Relaxed structures: In5AlAs3Sb3

One point defect at a time was put into In5AlAs3Sb3: In vacancy (5-fold site); Al-on-Sb antisite (6-fold site). The perfect cell has 24 atoms. Its lattice was held, and the atoms relaxed.

In5AlAs3Sb3 (Amm2), relaxed in PBEsol:
{"group": "Amm2", "cell": {"a": 17.322, "b": 5.727, "c": 5.909}, "sites": [["Al", "2b", 0.5, 0, 0.8711], ["As", "2a", 0, 0, 0.5569], ["As", "4c", 0.1707, 0, 0.9534], ["In", "2a", 0, 0, 0.0544], ["In", "4c", 0.158, 0, 0.4628], ["In", "4c", 0.3473, 0, 0.5862], ["Sb", "2b", 0.5, 0, 0.3538], ["Sb", "4c", 0.3207, 0, 0.0795]]}

In5AlAs3Sb3 (Amm2), relaxed in r2SCAN:
{"group": "Amm2", "cell": {"a": 17.889, "b": 5.846, "c": 5.871}, "sites": [["Al", "2b", 0.5, 0, 0.9257], ["As", "2a", 0, 0, 0.5243], ["As", "4c", 0.1717, 0, 0.9794], ["In", "2a", 0, 0, 0.0206], ["In", "4c", 0.1555, 0, 0.4826], ["In", "4c", 0.3395, 0, 0.5481], ["Sb", "2b", 0.5, 0, 0.4182], ["Sb", "4c", 0.322, 0, 0.0455]]}

A neutral In vacancy (5-fold site) in In5AlAs3Sb3 (Amm2), 24-atom cell, relaxed in PBEsol:
23
Lattice="0 -5.7267 0 0 0 5.9086 -17.3221 0 0" pbc="T T T"
As -0.155 -2.863 0.03
As -3.305 0 0.09
In -0.433 0 0.166
In -14.741 -2.863 0.37
In -2.899 -2.863 0.362
As -14.557 0 0.408
Sb -8.829 -2.863 0.682
Al -8.468 0 0.651
In -5.802 0 1.659
In -11.154 0 2.475
Sb -11.793 -2.863 2.636
Sb -5.723 -2.863 2.93
In -0.105 -2.863 3.028
As -0.3 0 3.037
As -3.06 -2.863 3.208
As -14.475 -2.863 3.319
Sb -3.075 0 3.324
In -14.749 0 3.364
Al -8.867 -2.863 3.581
Sb -8.481 0 3.712
Sb -12 0 5.481
In -11.586 -2.863 5.57
In -5.945 -2.863 5.825

A neutral Al-on-Sb antisite (6-fold site) in In5AlAs3Sb3 (Amm2), 24-atom cell, relaxed in PBEsol:
24
Lattice="0 -5.7267 0 0 0 5.9086 -17.3221 0 0" pbc="T T T"
In -14.575 -2.863 0.169
In -2.747 -2.863 0.169
As -14.336 0 0.181
As -2.986 0 0.181
Sb -8.661 -2.863 0.902
Al -8.661 0 0.864
Sb -11.799 -2.863 2.519
Sb -5.523 -2.863 2.519
In -11.09 0 2.496
In -6.232 0 2.496
In 0 -2.863 2.619
As 0 0 2.623
In -14.559 0 3.091
In -2.763 0 3.091
As -14.399 -2.863 3.167
As -2.923 -2.863 3.167
Al -8.661 -2.863 3.761
Al -8.661 0 3.965
In -11.298 -2.863 5.428
In -6.024 -2.863 5.428
Sb -11.695 0 5.451
Sb -5.627 0 5.451
As 0 -2.863 5.581
In 0 0 5.587

A neutral Al-on-Sb antisite (6-fold site) in In5AlAs3Sb3 (Amm2), 24-atom cell, relaxed in r2SCAN:
24
Lattice="0 -5.8455 0 0 0 5.8709 -17.8889 0 0" pbc="T T T"
Sb -8.944 -2.923 0.983
Al -8.944 0 1.039
Sb -12.194 -2.923 2.65
Sb -5.695 -2.923 2.65
In -11.428 0 2.617
In -6.461 0 2.617
In 0 -2.923 2.727
As 0 0 2.717
In -15.081 0 2.826
In -2.807 0 2.826
As -14.849 -2.923 2.851
As -3.04 -2.923 2.851
Al -8.944 -2.923 3.905
Al -8.944 0 4.028
Sb -12.097 0 5.549
Sb -5.792 0 5.549
In -11.659 -2.923 5.565
In -6.23 -2.923 5.565
As 0 -2.923 5.661
In 0 0 5.663
In -15.084 -2.923 5.776
In -2.805 -2.923 5.776
As -14.784 0 5.773
As -3.105 0 5.773
